Tetragonal Eu2Au2In from first principles

The starting structure is that of Lu2Ni2In (P4/mbm), with Lu replaced by Eu, and Ni replaced by Au.

VASP relaxed the atoms and the lattice in PBE+U, with PBE PAW potentials (In_d, Eu, Au), a 520 eV cutoff, Gaussian smearing of 0.1 eV, U = 6 eV on Eu f and 3×3×7 k-points along the computed cell's own vectors. The spins are collinear and spin–orbit coupling is left out, so no moment has an orbital part. An atom's moment is the part within a sphere round it, so the atoms' moments needn't add up to the cell's. In a test, a search of spin orders like the one below ended with antiparallel spins for three in four known antiferromagnets, and with parallel ones for seven in eight ferromagnets.

Computing times, on virtual CPUs of a shared server
Method | k-points | Work | Runs | Total CPU time
PBE+U (VASP) | 3×3×7 | 1 cell of 10 atoms, relaxed | 7 | 46 h
A total includes any relaxation, mostly from another method's geometry, and further runs for band edges, spin states, other properties or references, whose cells and meshes can differ.

The PBE+U formation energy is against the pure elements, each relaxed by the same method, and has no fitted corrections. In a test on known compounds, such values lay typically 0.05 eV per atom from measured enthalpies, and over 0.18 in one case of ten. It doesn't show whether the crystal is stable against other compounds.

The crystal is tetragonal (P4/mbm). Its 10-atom cell in POSCAR format:
Eu2Au2In
1.0
8.0979 0 0
0 8.0979 0
0 0 4.227
In Eu Au
2 4 4
Direct
0.5 0.5 0
0 0 0
0.174 0.674 0.5
0.826 0.326 0.5
0.326 0.174 0.5
0.674 0.826 0.5
0.6267 0.1267 0
0.3733 0.8733 0
0.8733 0.6267 0
0.1267 0.3733 0

Spin moments in μB, in the same order of atoms:
PBE+U: 0.03 0.03 6.75 6.75 6.75 6.75 0.00 0.00 0.00 0.00

Property | Method and value
Net spin moment of the 10-atom cell | PBE+U gives 29.01 μB
Formation energy | PBE+U gives −0.695 eV/atom
Volume | PBE+U gives 27.72 Å³ per atom

In PBE+U the state given has parallel spins, and no gap or one of under 0.1 eV. Its spins started with sizes of 7 μB on Eu. The crystal was first relaxed from a start with parallel spins, and two other patterns of signs were then tried at that geometry. The first state is the one given. The nearest other had antiparallel spins that cancel, and lay 2 meV per atom of Eu above it. So small a difference leaves the true order open. The relaxation kept the symmetry of the atoms and their starting spins. Any distortions of under 0.02 Å were then averaged out.